Relaxed structures: AgAuN4Te2

A uniaxial stress strained AgAuN4Te2 along [010]. Positive strain is tensile. Indices refer to the conventional cell of the ordered crystal (P-1). The atoms and the rest of the lattice relaxed, so that the only stress is the imposed one.

AgAuN4Te2 (P-1), relaxed in HSE06+D3 (VASP):
{"group": "P-1", "cell": {"a": 4.052, "b": 6.487, "c": 8.671, "alpha": 80.86, "beta": 88.5, "gamma": 88.95}, "sites": [["Ag", "1a", 0, 0, 0], ["Au", "1e", 0.5, 0.5, 0], ["N", "2i", 0.0658, 0.7817, 0.6282], ["N", "2i", 0.1277, 0.3062, 0.4191], ["Te", "2i", 0.4966, 0.799, 0.1611]]}

AgAuN4Te2 (P-1), relaxed in r2SCAN+D3(BJ)-ATM+SOC (our DFT code):
{"group": "P-1", "cell": {"a": 4.029, "b": 6.278, "c": 8.566, "alpha": 81.1, "beta": 88.49, "gamma": 86.44}, "sites": [["Ag", "1a", 0, 0, 0], ["Au", "1e", 0.5, 0.5, 0], ["N", "2i", 0.0525, 0.7841, 0.6269], ["N", "2i", 0.1391, 0.3136, 0.409], ["Te", "2i", 0.4908, 0.2018, 0.8276]]}

AgAuN4Te2 (P-1), -0.75% uniaxial strain along [010], relaxed in HSE06+D3 (VASP):
{"group": "P-1", "cell": {"a": 4.057, "b": 6.439, "c": 8.673, "alpha": 81.25, "beta": 89.33, "gamma": 88.99}, "sites": [["Ag", "1a", 0, 0, 0], ["Au", "1e", 0.5, 0.5, 0], ["N", "2i", 0.0652, 0.7816, 0.6233], ["N", "2i", 0.1352, 0.3114, 0.4151], ["Te", "2i", 0.4988, 0.1986, 0.838]]}

AgAuN4Te2 (P-1), -0.75% uniaxial strain along [010], relaxed in rVV10 (our DFT code):
{"group": "P-1", "cell": {"a": 4.085, "b": 6.368, "c": 8.189, "alpha": 80.98, "beta": 88.73, "gamma": 87.28}, "sites": [["Ag", "1a", 0, 0, 0], ["Au", "1e", 0.5, 0.5, 0], ["N", "2i", 0.0822, 0.7816, 0.6157], ["N", "2i", 0.1246, 0.3151, 0.4076], ["Te", "2i", 0.4939, 0.2008, 0.8152]]}

AgAuN4Te2 (P-1), -0.75% uniaxial strain along [010], relaxed in r2SCAN+D3(BJ) (our DFT code):
{"group": "P-1", "cell": {"a": 4.037, "b": 6.255, "c": 8.408, "alpha": 80.87, "beta": 88.12, "gamma": 86.25}, "sites": [["Ag", "1a", 0, 0, 0], ["Au", "1e", 0.5, 0.5, 0], ["N", "2i", 0.0718, 0.7821, 0.6229], ["N", "2i", 0.1284, 0.3136, 0.4067], ["Te", "2i", 0.4924, 0.2003, 0.8241]]}

AgAuN4Te2 (P-1), -0.75% uniaxial strain along [010], relaxed in r2SCAN+D3(BJ)-ATM+SOC (our DFT code):
{"group": "P-1", "cell": {"a": 4.035, "b": 6.243, "c": 8.585, "alpha": 80.8, "beta": 87.92, "gamma": 86.52}, "sites": [["Ag", "1a", 0, 0, 0], ["Au", "1e", 0.5, 0.5, 0], ["N", "2i", 0.0654, 0.7819, 0.6278], ["N", "2i", 0.131, 0.3094, 0.4108], ["Te", "2i", 0.495, 0.2021, 0.827]]}

AgAuN4Te2 (P-1), +0.75% uniaxial strain along [010], relaxed in HSE06+D3 (VASP):
{"group": "P-1", "cell": {"a": 4.052, "b": 6.537, "c": 8.59, "alpha": 81.24, "beta": 89.12, "gamma": 89.01}, "sites": [["Ag", "1a", 0, 0, 0], ["Au", "1e", 0.5, 0.5, 0], ["N", "2i", 0.0671, 0.7827, 0.6241], ["N", "2i", 0.1304, 0.3104, 0.4155], ["Te", "2i", 0.5, 0.7998, 0.1609]]}

AgAuN4Te2 (P-1), +0.75% uniaxial strain along [010], relaxed in rVV10 (our DFT code):
{"group": "P-1", "cell": {"a": 4.08, "b": 6.465, "c": 8.114, "alpha": 81.14, "beta": 88.56, "gamma": 87.03}, "sites": [["Ag", "1a", 0, 0, 0], ["Au", "1e", 0.5, 0.5, 0], ["N", "2i", 0.0754, 0.783, 0.6171], ["N", "2i", 0.126, 0.3161, 0.4064], ["Te", "2i", 0.4933, 0.2018, 0.8162]]}

AgAuN4Te2 (P-1), +0.75% uniaxial strain along [010], relaxed in r2SCAN+D3(BJ) (our DFT code):
{"group": "P-1", "cell": {"a": 4.03, "b": 6.35, "c": 8.332, "alpha": 80.74, "beta": 87.91, "gamma": 86.14}, "sites": [["Ag", "1a", 0, 0, 0], ["Au", "1e", 0.5, 0.5, 0], ["N", "2i", 0.0714, 0.7856, 0.6247], ["N", "2i", 0.1212, 0.3143, 0.4052], ["Te", "2i", 0.4924, 0.2025, 0.825]]}

AgAuN4Te2 (P-1), +0.75% uniaxial strain along [010], relaxed in r2SCAN+D3(BJ)-ATM+SOC (our DFT code):
{"group": "P-1", "cell": {"a": 4.031, "b": 6.337, "c": 8.478, "alpha": 80.88, "beta": 87.93, "gamma": 86.39}, "sites": [["Ag", "1a", 0, 0, 0], ["Au", "1e", 0.5, 0.5, 0], ["N", "2i", 0.0679, 0.7855, 0.627], ["N", "2i", 0.1239, 0.3119, 0.4073], ["Te", "2i", 0.4937, 0.2034, 0.8274]]}

AgAuN4Te2 (P-1), +1.5% uniaxial strain along [010], relaxed in HSE06+D3 (VASP):
{"group": "P-1", "cell": {"a": 4.044, "b": 6.585, "c": 8.573, "alpha": 80.98, "beta": 88.75, "gamma": 88.94}, "sites": [["Ag", "1a", 0, 0, 0], ["Au", "1e", 0.5, 0.5, 0], ["N", "2i", 0.064, 0.7848, 0.6274], ["N", "2i", 0.1256, 0.3089, 0.4168], ["Te", "2i", 0.4985, 0.798, 0.1602]]}

AgAuN4Te2 (P-1), +1.5% uniaxial strain along [010], relaxed in rVV10 (our DFT code):
{"group": "P-1", "cell": {"a": 4.079, "b": 6.513, "c": 8.074, "alpha": 81.16, "beta": 88.56, "gamma": 87.09}, "sites": [["Ag", "1a", 0, 0, 0], ["Au", "1e", 0.5, 0.5, 0], ["N", "2i", 0.0768, 0.7838, 0.6174], ["N", "2i", 0.1234, 0.316, 0.4056], ["Te", "2i", 0.4933, 0.2024, 0.8167]]}

AgAuN4Te2 (P-1), +1.5% uniaxial strain along [010], relaxed in r2SCAN+D3(BJ)-ATM+SOC (our DFT code):
{"group": "P-1", "cell": {"a": 4.026, "b": 6.384, "c": 8.468, "alpha": 80.56, "beta": 87.51, "gamma": 86.63}, "sites": [["Ag", "1a", 0, 0, 0], ["Au", "1e", 0.5, 0.5, 0], ["N", "2i", 0.0675, 0.7859, 0.631], ["N", "2i", 0.1196, 0.3085, 0.4101], ["Te", "2i", 0.4973, 0.2054, 0.8282]]}

AgAuN4Te2 (P-1), +1.5% uniaxial strain along [010], relaxed in optB88-vdW (CP2K):
{"group": "P-1", "cell": {"a": 4.083, "b": 6.458, "c": 8.375, "alpha": 80.33, "beta": 87.61, "gamma": 87.1}, "sites": [["Ag", "1a", 0, 0, 0], ["Au", "1e", 0.5, 0.5, 0], ["N", "2i", 0.0789, 0.7838, 0.6274], ["N", "2i", 0.1192, 0.3042, 0.4131], ["Te", "2i", 0.4998, 0.2058, 0.8184]]}

AgAuN4Te2 (P-1), +1.5% uniaxial strain along [010], other dimensions held, relaxed in HSE06+D3 (VASP) (doubtful: a control may not isolate what it is meant to, or may not be quite as described):
{"group": "P-1", "cell": {"a": 4.057, "b": 6.586, "c": 8.615, "alpha": 81.41, "beta": 89.56, "gamma": 88.97}, "sites": [["Ag", "1a", 0, 0, 0], ["Au", "1e", 0.5, 0.5, 0], ["N", "2i", 0.0616, 0.7814, 0.6282], ["N", "2i", 0.1315, 0.3083, 0.4183], ["Te", "2i", 0.4972, 0.2002, 0.8413]]}

AgAuN4Te2 (P-1), +1.5% uniaxial strain along [010], other dimensions held, relaxed in rVV10 (our DFT code):
{"group": "P-1", "cell": {"a": 4.083, "b": 6.513, "c": 8.149, "alpha": 80.91, "beta": 88.73, "gamma": 87.25}, "sites": [["Ag", "1a", 0, 0, 0], ["Au", "1e", 0.5, 0.5, 0], ["N", "2i", 0.0783, 0.7842, 0.6176], ["N", "2i", 0.1218, 0.3151, 0.4064], ["Te", "2i", 0.4931, 0.2033, 0.8183]]}

AgAuN4Te2 (P-1), +1.5% uniaxial strain along [010], other dimensions held, relaxed in r2SCAN+D3(BJ) (our DFT code):
{"group": "P-1", "cell": {"a": 4.032, "b": 6.397, "c": 8.399, "alpha": 80.39, "beta": 87.66, "gamma": 86.3}, "sites": [["Ag", "1a", 0, 0, 0], ["Au", "1e", 0.5, 0.5, 0], ["N", "2i", 0.0716, 0.7855, 0.628], ["N", "2i", 0.1191, 0.3106, 0.4074], ["Te", "2i", 0.4945, 0.2045, 0.8274]]}

AgAuN4Te2 (P-1), +1.5% uniaxial strain along [010], other dimensions held, relaxed in r2SCAN+D3(BJ)-ATM+SOC (our DFT code):
{"group": "P-1", "cell": {"a": 4.036, "b": 6.385, "c": 8.509, "alpha": 80.83, "beta": 87.94, "gamma": 86.38}, "sites": [["Ag", "1a", 0, 0, 0], ["Au", "1e", 0.5, 0.5, 0], ["N", "2i", 0.067, 0.7837, 0.6309], ["N", "2i", 0.1238, 0.3084, 0.4093], ["Te", "2i", 0.4934, 0.2042, 0.8294]]}
